Relaxed structures: TaNb2MoCo8

One point defect at a time was put into TaNb2MoCo8: Co vacancy (site 1 of 4); Co vacancy (site 3 of 4). The perfect cell has 36 atoms. Its lattice was held, and the atoms relaxed.

TaNb2MoCo8 (Cm), spin-polarized, relaxed in r2SCAN:
{"group": "Cm", "cell": {"a": 8.261, "b": 4.769, "c": 8.271, "beta": 109.45}, "sites": [["Co", "2a", 0.062, 0.5, 0.1884], ["Co", "2a", 0.063, 0, 0.6863], ["Co", "2a", 0.3121, 0, 0.9369], ["Co", "2a", 0.3125, 0.5, 0.4378], ["Co", "4b", 0.312, 0.2498, 0.1877], ["Co", "4b", 0.313, 0.2497, 0.6875], ["Mo", "2a", 0.126, 0, 0.3769], ["Nb", "2a", 0.0019, 0, 0.0065], ["Nb", "2a", 0.4979, 0, 0.4934], ["Ta", "2a", 0.1247, 0.5, 0.8735]]}

TaNb2MoCo8 (Cm), spin-polarized, relaxed in PBEsol:
{"group": "Cm", "cell": {"a": 8.109, "b": 4.682, "c": 8.112, "beta": 109.46}, "sites": [["Co", "2a", 0.0611, 0, 0.6881], ["Co", "2a", 0.063, 0.5, 0.1835], ["Co", "2a", 0.3115, 0.5, 0.4349], ["Co", "2a", 0.3116, 0, 0.9353], ["Co", "4b", 0.3105, 0.2526, 0.1838], ["Co", "4b", 0.3136, 0.2524, 0.6883], ["Mo", "2a", 0.1321, 0, 0.3963], ["Nb", "2a", 0.0065, 0, 0.0195], ["Nb", "2a", 0.4938, 0, 0.4814], ["Ta", "2a", 0.1222, 0.5, 0.8668]]}

A neutral Co vacancy (site 1 of 4) in TaNb2MoCo8 (Cm), 36-atom cell, spin-polarized, relaxed in r2SCAN:
35
Lattice="0 8.2608 0 -7.1541 4.1304 0 -2.3847 1.3768 7.7992" pbc="T T T"
Co -7.138 9.63 0.5
Co -2.4 9.629 0.499
Co -4.767 5.577 0.552
Ta -4.769 2.791 0.995
Ta -7.176 6.868 0.979
Ta -2.363 6.862 0.972
Co -2.407 2.749 2.443
Co -1.188 4.819 2.445
Co -5.94 8.871 2.428
Co -3.599 8.874 2.427
Co -1.196 8.945 2.439
Co -7.127 11.011 2.442
Co -5.943 4.896 2.456
Co -3.594 4.89 2.451
Nb -4.77 10.98 3.942
Nb -7.151 6.907 3.963
Nb -2.388 6.898 3.955
Co -4.771 8.193 4.344
Co -7.147 4.138 4.379
Co -2.396 4.131 4.385
Mo -2.377 1.38 4.846
Mo -4.775 5.493 4.858
Mo -7.16 9.64 4.861
Co -5.96 3.443 6.332
Co -3.585 3.432 6.338
Co -7.156 5.518 6.343
Co -2.386 5.51 6.33
Co -8.348 7.578 6.349
Co -5.963 7.572 6.343
Co -3.571 7.57 6.333
Co -4.771 9.632 6.318
Co -8.341 11.71 6.333
Nb -4.769 5.502 7.734
Nb -2.386 9.633 7.74
Nb -7.151 9.655 7.749

A neutral Co vacancy (site 1 of 4) in TaNb2MoCo8 (Cm), 36-atom cell, spin-polarized, relaxed in PBEsol:
35
Lattice="0 8.109 0 -7.0226 4.0545 0 -2.3409 1.3515 7.6482" pbc="T T T"
Co -2.351 9.378 0.468
Co -7.03 9.501 0.491
Co -4.667 5.607 0.585
Ta -2.301 6.769 0.945
Ta -7.052 6.755 1.015
Ta -4.683 10.743 1.032
Co -5.819 8.646 2.337
Co -2.434 2.698 2.363
Co -1.179 4.713 2.374
Co -5.839 4.837 2.386
Co -3.533 4.841 2.398
Co -3.559 8.667 2.361
Co -1.177 8.757 2.392
Co -6.925 10.817 2.443
Nb -2.194 6.667 3.941
Nb -4.679 2.866 3.97
Nb -7.172 6.689 3.979
Co -4.687 8 4.224
Co -2.373 4.063 4.321
Co -6.985 4.18 4.362
Mo -2.497 9.341 4.628
Mo -6.873 9.361 4.623
Mo -4.678 5.534 4.712
Co -4.673 9.444 6.131
Co -5.865 3.388 6.238
Co -2.337 5.398 6.242
Co -8.209 7.438 6.225
Co -5.845 7.436 6.226
Co -3.522 7.418 6.219
Co -8.198 11.55 6.222
Co -3.49 3.377 6.258
Co -6.991 5.415 6.41
Nb -7.062 9.472 7.441
Nb -9.317 5.423 7.513
Nb -4.687 5.364 7.545

A neutral Co vacancy (site 3 of 4) in TaNb2MoCo8 (Cm), 36-atom cell, spin-polarized, relaxed in r2SCAN:
35
Lattice="0 8.2608 0 -7.1541 4.1304 0 -2.3847 1.3768 7.7992" pbc="T T T"
Co -7.157 9.581 0.438
Co -2.376 1.386 0.485
Co -4.777 5.51 0.486
Ta -4.753 2.764 0.982
Ta -7.155 6.854 1.002
Ta -2.401 6.891 0.998
Co -5.965 4.807 2.438
Co -3.58 4.822 2.446
Co -1.191 4.82 2.432
Co -4.768 6.878 2.438
Co -5.962 8.944 2.422
Co -1.198 8.945 2.443
Co -3.57 8.953 2.435
Co -7.158 11.003 2.426
Co -2.385 2.754 2.46
Nb -7.151 6.879 3.955
Nb -2.383 6.891 3.992
Nb -4.776 11.006 3.951
Co -2.381 4.202 4.429
Co -4.762 8.259 4.384
Co -7.163 12.382 4.39
Mo -4.786 5.502 4.844
Mo -7.141 9.627 4.839
Mo -2.386 1.407 4.871
Co -5.953 3.444 6.328
Co -3.554 3.519 6.343
Co -7.169 5.507 6.334
Co -3.563 7.505 6.328
Co -8.367 7.646 6.344
Co -5.966 7.576 6.331
Co -4.751 9.639 6.332
Co -8.361 11.636 6.331
Nb -4.747 5.534 7.739
Nb -2.387 9.599 7.738
Nb -7.17 9.659 7.732

A neutral Co vacancy (site 3 of 4) in TaNb2MoCo8 (Cm), 36-atom cell, spin-polarized, relaxed in PBEsol:
35
Lattice="0 8.109 0 -7.0226 4.0545 0 -2.3409 1.3515 7.6482" pbc="T T T"
Co -7.031 9.263 0.4
Co -2.346 1.369 0.498
Co -4.67 5.337 0.483
Ta -2.359 6.805 1.015
Ta -4.691 10.804 1.022
Ta -7 6.717 1.092
Co -7.032 10.807 2.202
Co -2.334 2.716 2.439
Co -5.857 4.704 2.412
Co -3.509 4.727 2.4
Co -1.179 4.74 2.393
Co -4.675 6.77 2.357
Co -5.839 8.787 2.406
Co -3.532 8.79 2.384
Co -1.171 8.756 2.398
Nb -4.565 2.79 3.965
Nb -2.341 6.612 3.97
Nb -7.137 6.814 3.978
Co -4.666 8.076 4.31
Co -7.047 12.031 4.274
Co -2.325 4.104 4.398
Mo -4.833 5.501 4.637
Mo -2.351 9.266 4.601
Mo -6.863 9.523 4.608
Co -5.854 3.421 6.237
Co -7.117 5.422 6.156
Co -3.51 7.363 6.246
Co -4.561 9.496 6.214
Co -8.194 11.432 6.248
Co -3.473 3.582 6.293
Co -5.845 7.49 6.258
Co -8.232 7.601 6.302
Nb -2.336 1.378 7.497
Nb -7.04 9.473 7.505
Nb -4.684 5.414 7.564
